Monoclinic Ca3MgC6 from first principles

Ca3MgC6 was modelled from Mg2C3 (Pnnm) by replacing 75% of the Mg by Ca in an ordered pattern.

Structure relaxed by r2SCAN in our DFT code. Also run on that structure: the hybrid HSE06 (VASP). Relaxed separately: PBEsol (our DFT code).

Computing times, on virtual CPUs of a shared Intel Xeon server
Method | k-points | One run
r2SCAN (our DFT code) | 5×4×7 | 2.1 min on 1 CPU
PBEsol (our DFT code) | 5×4×7 | 46 s on 1 CPU
DD-PBE0 (VASP) | 3×2×4 | not given
HSE06 (VASP) | 3×2×4 | not given
One run is the wall time to compute the 10-atom cell from scratch, at fixed geometry with those k-points, plus any analysis of its bands, orbitals and charges, which differs between methods. One run of DD-PBE0 (VASP) leaves out the run for its permittivity.

The formation energy's elemental references include diamond-cubic C.

data_Ca3MgC6
_symmetry_space_group_name_H-M 'Pm'
_symmetry_Int_Tables_number 6
_cell_length_a 5.732
_cell_length_b 4.097
_cell_length_c 6.719
_cell_angle_alpha 90
_cell_angle_beta 93.3
_cell_angle_gamma 90
loop_
_atom_site_label
_atom_site_fract_x
_atom_site_fract_y
_atom_site_fract_z
C1 0.9791 0 0.9934
C2 0.5272 0.5 0.5125
C3 0.1701 0 0.888
C4 0.7882 0 0.0956
C5 0.7395 0.5 0.5965
C6 0.3062 0.5 0.4365
Ca1 0.3997 0 0.2312
Ca2 0.5801 0 0.7578
Ca3 0.915 0.5 0.2694
Mg1 0.095 0.5 0.719

Ca has 7 C at 2.45 to 2.85 Å; Mg has 4 C at 2.15 to 2.37 Å.

Band gap (eV): r2SCAN gives 1.38, HSE06 gives 1.83, PBEsol gives 1.12
Formation energy (eV/atom): r2SCAN gives −0.222, PBEsol gives −0.040
Volume per atom (Å³): r2SCAN gives 15.75, PBEsol gives 15.45
Mean static permittivity: r2SCAN gives 11.6, PBEsol gives 12.3
Bulk modulus (GPa): PBEsol gives 70
Harmonic-mean electron mass (m_e): r2SCAN gives 0.810, PBEsol gives 0.825

In r2SCAN the gap is indirect; the valence edge is mainly C p; the conduction edge is mainly C p and Ca d.

At 0 K, r2SCAN finds no imaginary vibration at the zone centre.